Relaxed structures: MgZn2O3

In MgZn2O3, every Mg atom was replaced by Ca or Cd. Each began in the structure of MgZn2O3, and the atoms and the lattice relaxed within its symmetry.

MgZn2O3 (P31m), relaxed in r2SCAN (our DFT code):
{"group": "P31m", "cell": {"a": 5.626, "c": 5.169}, "sites": [["Mg", "2b", "1/3", "2/3", 0.9972], ["O", "1a", 0, 0, 0.3806], ["O", "2b", "1/3", "2/3", 0.3799], ["O", "3c", 0, 0.6651, 0.8834], ["Zn", "1a", 0, 0, 0.9948], ["Zn", "3c", 0, 0.667, 0.5006]]}

MgZn2O3 (P31m), relaxed in SOGGA (VASP):
{"group": "P31m", "cell": {"a": 5.627, "c": 5.166}, "sites": [["Mg", "2b", "1/3", "2/3", 0.997], ["O", "1a", 0, 0, 0.3803], ["O", "2b", "1/3", "2/3", 0.3804], ["O", "3c", 0, 0.6655, 0.8834], ["Zn", "1a", 0, 0, 0.9944], ["Zn", "3c", 0, 0.6671, 0.5008]]}

CaZn2O3 (P31m), relaxed in PBEsol (our DFT code):
{"group": "P31m", "cell": {"a": 5.906, "c": 5.317}, "sites": [["Ca", "2b", "1/3", "2/3", 0.9908], ["O", "1a", 0, 0, 0.3711], ["O", "2b", "1/3", "2/3", 0.4178], ["O", "3c", 0, 0.6949, 0.8659], ["Zn", "1a", 0, 0, 0.9941], ["Zn", "3c", 0, 0.6764, 0.5005]]}

CaZn2O3 (P31m), relaxed in SOGGA (VASP):
{"group": "P31m", "cell": {"a": 5.914, "c": 5.313}, "sites": [["Ca", "2b", "1/3", "2/3", 0.9904], ["O", "1a", 0, 0, 0.3714], ["O", "2b", "1/3", "2/3", 0.4184], ["O", "3c", 0, 0.695, 0.8663], ["Zn", "1a", 0, 0, 0.994], ["Zn", "3c", 0, 0.6765, 0.5001]]}

CdZn2O3 (P31m), relaxed in r2SCAN (our DFT code):
{"group": "P31m", "cell": {"a": 5.801, "c": 5.424}, "sites": [["Cd", "2b", "1/3", "2/3", 0.0035], ["O", "1a", 0, 0, 0.3687], ["O", "2b", "1/3", "2/3", 0.411], ["O", "3c", 0, 0.6932, 0.8602], ["Zn", "1a", 0, 0, 0.0026], ["Zn", "3c", 0, 0.6746, 0.5004]]}

CdZn2O3 (P31m), relaxed in PBEsol (our DFT code):
{"group": "P31m", "cell": {"a": 5.784, "c": 5.423}, "sites": [["Cd", "2b", "1/3", "2/3", 0.0045], ["O", "1a", 0, 0, 0.3687], ["O", "2b", "1/3", "2/3", 0.4101], ["O", "3c", 0, 0.6927, 0.86], ["Zn", "1a", 0, 0, 0.0032], ["Zn", "3c", 0, 0.6744, 0.5003]]}

CdZn2O3 (P31m), relaxed in SOGGA (VASP):
{"group": "P31m", "cell": {"a": 5.789, "c": 5.43}, "sites": [["Cd", "2b", "1/3", "2/3", 0.0049], ["O", "1a", 0, 0, 0.3685], ["O", "2b", "1/3", "2/3", 0.4108], ["O", "3c", 0, 0.6932, 0.8594], ["Zn", "1a", 0, 0, 0.0037], ["Zn", "3c", 0, 0.6745, 0.5]]}

CdZn2O3 (P31m), relaxed in r2SCAN+D4 (our DFT code):
{"group": "P31m", "cell": {"a": 5.783, "c": 5.409}, "sites": [["Cd", "2b", "1/3", "2/3", 0.0038], ["O", "1a", 0, 0, 0.3686], ["O", "2b", "1/3", "2/3", 0.4112], ["O", "3c", 0, 0.6933, 0.86], ["Zn", "1a", 0, 0, 0.0029], ["Zn", "3c", 0, 0.6746, 0.5002]]}

CdZn2O3 (P31m), held on the lattice of MgZn2O3, relaxed in r2SCAN (our DFT code):
{"group": "P31m", "cell": {"a": 5.626, "c": 5.169}, "sites": [["Cd", "2b", "1/3", "2/3", 0.0033], ["O", "1a", 0, 0, 0.3726], ["O", "2b", "1/3", "2/3", 0.4176], ["O", "3c", 0, 0.694, 0.8603], ["Zn", "1a", 0, 0, 0.0043], ["Zn", "3c", 0, 0.6745, 0.4941]]}

CdZn2O3 (P31m), held on the lattice of MgZn2O3, relaxed in PBEsol (our DFT code):
{"group": "P31m", "cell": {"a": 5.626, "c": 5.171}, "sites": [["Cd", "2b", "1/3", "2/3", 0.0039], ["O", "1a", 0, 0, 0.3728], ["O", "2b", "1/3", "2/3", 0.4171], ["O", "3c", 0, 0.6934, 0.8603], ["Zn", "1a", 0, 0, 0.0044], ["Zn", "3c", 0, 0.6743, 0.4938]]}

CdZn2O3 (P31m), held on the lattice of MgZn2O3, relaxed in SOGGA (VASP):
{"group": "P31m", "cell": {"a": 5.627, "c": 5.166}, "sites": [["Cd", "2b", "1/3", "2/3", 0.0042], ["O", "1a", 0, 0, 0.3732], ["O", "2b", "1/3", "2/3", 0.4186], ["O", "3c", 0, 0.694, 0.8598], ["Zn", "1a", 0, 0, 0.0048], ["Zn", "3c", 0, 0.6744, 0.493]]}
